Relaxed structures: ThNCl

Films of ThNCl were cut with (100) or (101) faces. Each has the bulk's composition, and bare surfaces. The in-plane lattice was held at the bulk's, and all atoms relaxed.

ThNCl (P4/nmm), relaxed in HSE06 (our DFT code):
{"group": "P4/nmm", "origin": 2, "cell": {"a": 4.079, "c": 6.985}, "sites": [["Cl", "2c", 0.25, 0.25, 0.378], ["N", "2a", 0.25, 0.75, 0], ["Th", "2c", 0.25, 0.25, 0.8364]]}

ThNCl (P4/nmm), relaxed in PBEsol (our DFT code):
{"group": "P4/nmm", "origin": 2, "cell": {"a": 4.044, "c": 6.891}, "sites": [["Cl", "2c", 0.25, 0.25, 0.3779], ["N", "2a", 0.25, 0.75, 0], ["Th", "2c", 0.25, 0.25, 0.8325]]}

ThNCl (P4/nmm), relaxed in optPBE-vdW (VASP):
{"group": "P4/nmm", "origin": 2, "cell": {"a": 4.111, "c": 7.034}, "sites": [["Cl", "2c", 0.25, 0.25, 0.378], ["N", "2a", 0.25, 0.75, 0], ["Th", "2c", 0.25, 0.25, 0.8351]]}

ThNCl (P4/nmm), relaxed in r2SCAN+D3(BJ)-ATM (our DFT code):
{"group": "P4/nmm", "origin": 2, "cell": {"a": 4.083, "c": 6.967}, "sites": [["Cl", "2c", 0.25, 0.25, 0.3781], ["N", "2a", 0.25, 0.75, 0], ["Th", "2c", 0.25, 0.25, 0.8343]]}

The (100) surface of ThNCl (P4/nmm), 12.1 Å film, relaxed in HSE06 (our DFT code):
18
Lattice="4.0786 0 0 0 6.9859 0 0 0 23.1112" pbc="T T F"
Cl 0 2.499 6.435
N 2.039 6.442 6.533
Th 0 5.484 6.718
Th 2.039 0.942 8.327
N 0 6.803 8.494
Cl 2.039 4.145 8.625
N 2.039 6.949 10.51
Cl 0 2.569 10.572
Th 0 5.793 10.646
Th 2.039 1.193 12.465
Cl 2.039 4.417 12.539
N 0 0.037 12.602
Cl 0 2.841 14.486
N 2.039 0.183 14.617
Th 0 6.044 14.784
Th 2.039 1.502 16.394
N 0 0.544 16.578
Cl 2.039 4.487 16.676

The (100) surface of ThNCl (P4/nmm), 12.1 Å film, relaxed in PBEsol (our DFT code):
18
Lattice="4.0445 0 0 0 6.8913 0 0 0 23.1112" pbc="T T F"
Cl 0 2.465 6.513
N 2.022 6.395 6.569
Th 0 5.425 6.747
Th 2.022 0.985 8.372
N 0 6.732 8.526
Cl 2.022 4.123 8.646
N 2.022 6.86 10.52
Cl 0 2.541 10.558
Th 0 5.693 10.641
Th 2.022 1.198 12.47
N 0 0.031 12.592
Cl 2.022 4.35 12.553
Cl 0 2.768 14.466
N 2.022 0.159 14.586
Th 0 5.906 14.739
Th 2.022 1.466 16.364
N 0 0.496 16.542
Cl 2.022 4.426 16.598

The (100) surface of ThNCl (P4/nmm), 12.1 Å film, relaxed in r2SCAN (our DFT code):
18
Lattice="4.0887 0 0 0 7.0103 0 0 0 23.1112" pbc="T T F"
Cl 0 2.522 6.44
N 2.044 6.494 6.522
Th 0 5.534 6.696
Th 2.044 0.979 8.332
N 0 6.85 8.487
Cl 2.044 4.191 8.624
N 2.044 6.98 10.509
Cl 0 2.575 10.558
Th 0 5.812 10.634
Th 2.044 1.198 12.477
N 0 0.031 12.603
Cl 2.044 4.435 12.553
Cl 0 2.819 14.487
N 2.044 0.161 14.624
Th 0 6.031 14.779
Th 2.044 1.477 16.415
N 0 0.516 16.589
Cl 2.044 4.489 16.671

The (100) surface of ThNCl (P4/nmm), 12.1 Å film, relaxed in optPBE-vdW (VASP):
18
Lattice="4.1114 0 0 0 7.0322 0 0 0 23.1112" pbc="T T F"
Cl 0 2.522 6.399
N 2.056 6.504 6.483
Th 0 5.536 6.664
Th 2.056 0.976 8.309
N 0 6.865 8.469
Cl 2.056 4.193 8.61
N 2.056 7.001 10.5
Cl 0 2.586 10.556
Th 0 5.826 10.63
Th 2.056 1.206 12.481
N 0 0.031 12.612
Cl 2.056 4.446 12.555
Cl 0 2.84 14.501
N 2.056 0.167 14.642
Th 0 6.056 14.802
Th 2.056 1.497 16.448
N 0 0.528 16.629
Cl 2.056 4.511 16.712

The (100) surface of ThNCl (P4/nmm), 12.1 Å film, relaxed in r2SCAN+D3(BJ)-ATM (our DFT code):
18
Lattice="4.0827 0 0 0 6.967 0 0 0 23.1112" pbc="T T F"
Cl 0 2.51 6.439
N 2.041 6.47 6.52
Th 0 5.508 6.691
Th 2.041 0.99 8.341
N 0 6.813 8.491
Cl 2.041 4.167 8.625
N 2.041 6.938 10.51
Cl 0 2.567 10.556
Th 0 5.77 10.631
Th 2.041 1.197 12.48
N 0 0.029 12.601
Cl 2.041 4.4 12.555
Cl 0 2.8 14.486
N 2.041 0.154 14.621
Th 0 5.977 14.77
Th 2.041 1.459 16.42
N 0 0.497 16.591
Cl 2.041 4.457 16.672

The (101) surface of ThNCl (P4/nmm), 10.5 Å film, relaxed in HSE06 (our DFT code):
18
Lattice="8.0894 0 0 0 4.0786 0 0 0 22.8886" pbc="T T F"
Cl 2.979 0 5.472
Th 4.888 2.039 6.394
N 5.748 0 6.92
Cl 0.095 2.039 8.589
N 4.65 2.039 8.6
Th 5.824 0 9.157
Th 2.789 2.039 10.09
N 3.815 0 10.485
Cl 0.705 0 11.288
Cl 6.147 2.039 11.601
N 3.038 2.039 12.404
Th 4.064 0 12.799
Th 1.028 2.039 13.732
N 2.203 0 14.288
Cl 6.758 0 14.3
N 1.105 2.039 15.969
Th 1.965 0 16.494
Cl 3.873 2.039 17.416

The (101) surface of ThNCl (P4/nmm), 10.5 Å film, relaxed in PBEsol (our DFT code):
18
Lattice="7.9905 0 0 0 4.0445 0 0 0 22.8886" pbc="T T F"
Cl 2.963 0 5.797
Th 4.939 2.022 6.491
N 5.796 0 7.017
Cl 0.125 2.022 8.597
N 4.701 2.022 8.69
Th 5.867 0 9.265
Th 2.785 2.022 10.068
N 3.81 0 10.514
Cl 0.665 0 11.202
Cl 6.104 2.022 11.686
N 2.959 2.022 12.374
Th 3.984 0 12.821
Th 0.902 2.022 13.624
N 2.068 0 14.199
Cl 6.644 0 14.291
N 0.973 2.022 15.872
Th 1.83 0 16.398
Cl 3.806 2.022 17.091

The (101) surface of ThNCl (P4/nmm), 10.5 Å film, relaxed in r2SCAN (our DFT code):
18
Lattice="8.1155 0 0 0 4.0887 0 0 0 22.8886" pbc="T T F"
Cl 2.946 0 5.729
Th 4.96 2.044 6.435
N 5.821 0 6.955
Cl 0.113 2.044 8.559
N 4.74 2.044 8.643
Th 5.915 0 9.207
Th 2.828 2.044 10.065
N 3.853 0 10.497
Cl 0.688 0 11.228
Cl 6.187 2.044 11.661
N 3.021 2.044 12.391
Th 4.047 0 12.823
Th 0.96 2.044 13.682
N 2.135 0 14.246
Cl 6.762 0 14.33
N 1.054 2.044 15.933
Th 1.915 0 16.453
Cl 3.929 2.044 17.159

The (101) surface of ThNCl (P4/nmm), 10.5 Å film, relaxed in r2SCAN+D3(BJ)-ATM (our DFT code):
18
Lattice="8.0752 0 0 0 4.0827 0 0 0 22.8886" pbc="T T F"
Cl 2.792 0 6.126
Th 4.914 2.041 6.498
N 5.797 0 6.976
Cl 0.129 2.041 8.552
N 4.773 2.041 8.693
Th 5.936 0 9.242
Th 2.826 2.041 10.057
N 3.853 0 10.507
Cl 0.667 0 11.19
Cl 6.174 2.041 11.699
N 2.988 2.041 12.381
Th 4.015 0 12.831
Th 0.905 2.041 13.647
N 2.067 0 14.196
Cl 6.712 0 14.336
N 1.043 2.041 15.913
Th 1.926 0 16.39
Cl 4.048 2.041 16.763
